Relaxed structures: WVS2Se2

In WVS2Se2, every V atom was replaced by Ti, Zr or Nb. Each began in the structure of WVS2Se2, and the atoms and the lattice relaxed within its symmetry.

WVS2Se2 (P3m1), spin-polarized, relaxed in rVV10:
{"group": "P3m1", "cell": {"a": 3.287, "c": 12.599}, "sites": [["S", "1b", "1/3", "2/3", 0.8761], ["S", "1c", "2/3", "1/3", 0.3711], ["Se", "1b", "1/3", "2/3", 0.6162], ["Se", "1c", "2/3", "1/3", 0.1252], ["V", "1b", "1/3", "2/3", 0.2578], ["W", "1c", "2/3", "1/3", 0.7536]]}

WVS2Se2 (P3m1), spin-polarized, relaxed in HSE06+D3(BJ):
{"group": "P3m1", "cell": {"a": 3.179, "c": 12.082}, "sites": [["S", "1b", "1/3", "2/3", 0.8807], ["S", "1c", "2/3", "1/3", 0.374], ["Se", "1b", "1/3", "2/3", 0.6134], ["Se", "1c", "2/3", "1/3", 0.1217], ["V", "1b", "1/3", "2/3", 0.2563], ["W", "1c", "2/3", "1/3", 0.7541]]}

WTiS2Se2 (P3m1), relaxed in rVV10:
{"group": "P3m1", "cell": {"a": 3.357, "c": 12.617}, "sites": [["S", "1b", "1/3", "2/3", 0.8743], ["S", "1c", "2/3", "1/3", 0.3734], ["Se", "1b", "1/3", "2/3", 0.6188], ["Se", "1c", "2/3", "1/3", 0.1214], ["Ti", "1b", "1/3", "2/3", 0.2579], ["W", "1c", "2/3", "1/3", 0.7542]]}

WTiS2Se2 (P3m1), relaxed in HSE06+D3(BJ):
{"group": "P3m1", "cell": {"a": 3.255, "c": 12.095}, "sites": [["S", "1b", "1/3", "2/3", 0.878], ["S", "1c", "2/3", "1/3", 0.3768], ["Se", "1b", "1/3", "2/3", 0.6156], ["Se", "1c", "2/3", "1/3", 0.1188], ["Ti", "1b", "1/3", "2/3", 0.2569], ["W", "1c", "2/3", "1/3", 0.7539]]}

WZrS2Se2 (P3m1), relaxed in r2SCAN+D3(BJ):
{"group": "P3m1", "cell": {"a": 3.419, "c": 12.666}, "sites": [["S", "1b", "1/3", "2/3", 0.8696], ["S", "1c", "2/3", "1/3", 0.38], ["Se", "1b", "1/3", "2/3", 0.6249], ["Se", "1c", "2/3", "1/3", 0.1155], ["W", "1c", "2/3", "1/3", 0.7541], ["Zr", "1b", "1/3", "2/3", 0.2559]]}

WZrS2Se2 (P3m1), relaxed in rVV10:
{"group": "P3m1", "cell": {"a": 3.467, "c": 12.705}, "sites": [["S", "1b", "1/3", "2/3", 0.871], ["S", "1c", "2/3", "1/3", 0.3813], ["Se", "1b", "1/3", "2/3", 0.6227], ["Se", "1c", "2/3", "1/3", 0.114], ["W", "1c", "2/3", "1/3", 0.7544], ["Zr", "1b", "1/3", "2/3", 0.2566]]}

WZrS2Se2 (P3m1), relaxed in HSE06+D3(BJ):
{"group": "P3m1", "cell": {"a": 3.364, "c": 12.21}, "sites": [["S", "1b", "1/3", "2/3", 0.874], ["S", "1c", "2/3", "1/3", 0.385], ["Se", "1b", "1/3", "2/3", 0.6201], ["Se", "1c", "2/3", "1/3", 0.1108], ["W", "1c", "2/3", "1/3", 0.754], ["Zr", "1b", "1/3", "2/3", 0.2561]]}

WNbS2Se2 (P3m1), relaxed in r2SCAN+D3(BJ):
{"group": "P3m1", "cell": {"a": 3.311, "c": 12.585}, "sites": [["Nb", "1b", "1/3", "2/3", 0.2562], ["S", "1b", "1/3", "2/3", 0.8724], ["S", "1c", "2/3", "1/3", 0.3782], ["Se", "1b", "1/3", "2/3", 0.6209], ["Se", "1c", "2/3", "1/3", 0.1186], ["W", "1c", "2/3", "1/3", 0.7537]]}

WNbS2Se2 (P3m1), relaxed in rVV10:
{"group": "P3m1", "cell": {"a": 3.359, "c": 12.688}, "sites": [["Nb", "1b", "1/3", "2/3", 0.2566], ["S", "1b", "1/3", "2/3", 0.8735], ["S", "1c", "2/3", "1/3", 0.3791], ["Se", "1b", "1/3", "2/3", 0.6194], ["Se", "1c", "2/3", "1/3", 0.1174], ["W", "1c", "2/3", "1/3", 0.754]]}

WNbS2Se2 (P3m1), relaxed in HSE06+D3(BJ):
{"group": "P3m1", "cell": {"a": 3.251, "c": 12.108}, "sites": [["Nb", "1b", "1/3", "2/3", 0.2562], ["S", "1b", "1/3", "2/3", 0.8776], ["S", "1c", "2/3", "1/3", 0.3833], ["Se", "1b", "1/3", "2/3", 0.6156], ["Se", "1c", "2/3", "1/3", 0.1135], ["W", "1c", "2/3", "1/3", 0.7539]]}

WZrS2Se2 (P3m1), held on the lattice of WVS2Se2, relaxed in r2SCAN+D3(BJ):
{"group": "P3m1", "cell": {"a": 3.238, "c": 12.539}, "sites": [["S", "1b", "1/3", "2/3", 0.875], ["S", "1c", "2/3", "1/3", 0.3859], ["Se", "1b", "1/3", "2/3", 0.6192], ["Se", "1c", "2/3", "1/3", 0.1097], ["W", "1c", "2/3", "1/3", 0.7541], ["Zr", "1b", "1/3", "2/3", 0.2561]]}

WZrS2Se2 (P3m1), held on the lattice of WVS2Se2, relaxed in rVV10:
{"group": "P3m1", "cell": {"a": 3.287, "c": 12.599}, "sites": [["S", "1b", "1/3", "2/3", 0.8758], ["S", "1c", "2/3", "1/3", 0.3878], ["Se", "1b", "1/3", "2/3", 0.6172], ["Se", "1c", "2/3", "1/3", 0.1073], ["W", "1c", "2/3", "1/3", 0.754], ["Zr", "1b", "1/3", "2/3", 0.2578]]}

WZrS2Se2 (P3m1), held on the lattice of WVS2Se2, relaxed in HSE06+D3(BJ):
{"group": "P3m1", "cell": {"a": 3.179, "c": 12.081}, "sites": [["S", "1b", "1/3", "2/3", 0.88], ["S", "1c", "2/3", "1/3", 0.3909], ["Se", "1b", "1/3", "2/3", 0.6142], ["Se", "1c", "2/3", "1/3", 0.1046], ["W", "1c", "2/3", "1/3", 0.7542], ["Zr", "1b", "1/3", "2/3", 0.2561]]}
